Relaxed structures: VMoGeSi3

Hydrostatic pressure was applied to VMoGeSi3. The atoms and the lattice relaxed at each pressure.

VMoGeSi3 (Amm2), at 1.5 GPa, relaxed in r2SCAN (VASP):
{"group": "Amm2", "cell": {"a": 4.511, "b": 4.517, "c": 7.858}, "sites": [["Ge", "2b", 0.5, 0, 0.1681], ["Mo", "2a", 0, 0, 0.9968], ["Si", "2a", 0, 0, 0.3401], ["Si", "2a", 0, 0, 0.6622], ["Si", "2b", 0.5, 0, 0.8325], ["V", "2b", 0.5, 0, 0.5004]]}

VMoGeSi3 (Amm2), at 1.5 GPa, relaxed in PBEsol (VASP):
{"group": "Amm2", "cell": {"a": 4.494, "b": 4.498, "c": 7.861}, "sites": [["Ge", "2b", 0.5, 0, 0.1679], ["Mo", "2a", 0, 0, 0.9969], ["Si", "2a", 0, 0, 0.3398], ["Si", "2a", 0, 0, 0.6623], ["Si", "2b", 0.5, 0, 0.8325], ["V", "2b", 0.5, 0, 0.5005]]}

VMoGeSi3 (Amm2), at 3 GPa, relaxed in r2SCAN (VASP):
{"group": "Amm2", "cell": {"a": 4.499, "b": 4.505, "c": 7.842}, "sites": [["Ge", "2b", 0.5, 0, 0.1682], ["Mo", "2a", 0, 0, 0.9968], ["Si", "2a", 0, 0, 0.3399], ["Si", "2a", 0, 0, 0.6622], ["Si", "2b", 0.5, 0, 0.8324], ["V", "2b", 0.5, 0, 0.5004]]}

VMoGeSi3 (Amm2), at 3 GPa, relaxed in PBEsol (VASP):
{"group": "Amm2", "cell": {"a": 4.483, "b": 4.486, "c": 7.844}, "sites": [["Ge", "2b", 0.5, 0, 0.168], ["Mo", "2a", 0, 0, 0.9969], ["Si", "2a", 0, 0, 0.3397], ["Si", "2a", 0, 0, 0.6624], ["Si", "2b", 0.5, 0, 0.8324], ["V", "2b", 0.5, 0, 0.5005]]}

VMoGeSi3 (Amm2), at 4.5 GPa, relaxed in r2SCAN (VASP):
{"group": "Amm2", "cell": {"a": 4.487, "b": 4.493, "c": 7.826}, "sites": [["Ge", "2b", 0.5, 0, 0.1683], ["Mo", "2a", 0, 0, 0.9969], ["Si", "2a", 0, 0, 0.3398], ["Si", "2a", 0, 0, 0.6623], ["Si", "2b", 0.5, 0, 0.8323], ["V", "2b", 0.5, 0, 0.5005]]}

VMoGeSi3 (Amm2), at 4.5 GPa, relaxed in PBEsol (VASP):
{"group": "Amm2", "cell": {"a": 4.471, "b": 4.474, "c": 7.827}, "sites": [["Ge", "2b", 0.5, 0, 0.1681], ["Mo", "2a", 0, 0, 0.997], ["Si", "2a", 0, 0, 0.3396], ["Si", "2a", 0, 0, 0.6625], ["Si", "2b", 0.5, 0, 0.8323], ["V", "2b", 0.5, 0, 0.5005]]}
